Crystal record: Gd6Pd7Cd (R-3)

The starting structure is that of Ce3Pd4 (R-3), with Ce replaced by Gd, and the Pd on one of its sites replaced by Cd.

Method
VASP relaxed the atoms and the lattice in PBE+U, with PBE PAW potentials (Pd, Cd, Gd), a 520 eV cutoff, Gaussian smearing of 0.1 eV, U = 6 eV on Gd f and 5×5×5 k-points along the computed cell's own vectors. The spins are collinear and spin–orbit coupling is left out, so no moment has an orbital part. An atom's moment is the part within a sphere round it, so the atoms' moments needn't add up to the cell's. In a test, a search of spin orders like the one below ended with antiparallel spins for three in four known antiferromagnets, and with parallel ones for seven in eight ferromagnets.

Computing times, on virtual CPUs of a shared Intel Xeon server
Method | k-points | Work | Runs | Total CPU time
PBE+U (VASP) | 5×5×5 | 1 cell of 14 atoms, relaxed | 7 | 170 h
A total includes any relaxation, mostly from another method's geometry, and further runs for band edges, spin states, other properties or references, whose cells and meshes can differ.

The PBE+U formation energy is against the pure elements, each relaxed by the same method, and has no fitted corrections. In a test on known compounds, such values lay typically 0.05 eV per atom from measured enthalpies, and over 0.18 in one case of ten. It doesn't show whether the crystal is stable against other compounds.

Results
Property | Method and value
Net spin moment of the 14-atom cell | PBE+U gives 44.03 μB
Formation energy | PBE+U gives −0.771 eV/atom
Volume | PBE+U gives 22.12 Å³ per atom

In PBE+U the state given has parallel spins, and no gap or one of under 0.1 eV. Its spins started with sizes of 7 μB on Gd. The crystal was first relaxed from a start with parallel spins, and one other pattern of signs was then tried at that geometry. The first state is the one given. The other had antiparallel spins that cancel, and lay 16 meV per atom of Gd above it. An order that wasn't tried may lie lower. The relaxation kept the symmetry of the atoms and their starting spins. Any distortions of under 0.02 Å were then averaged out.

Structure
The crystal is trigonal, R-3 (No. 148, hexagonal axes), with a = 13.449 Å, c = 5.931 Å. These and the sites are of the conventional cell, and the computed one has 14 atoms.

Element | Site | Position | Spin moment in PBE+U (μB)
Pd | 3a | 0, 0, 0 | 0.03
Pd | 18f | 0.4031, 0.1230, 0.0324 | −0.01
Cd | 3b | 0, 0, 1/2 | 0.02
Gd | 18f | 0.0440, 0.2232, 0.2043 | 6.95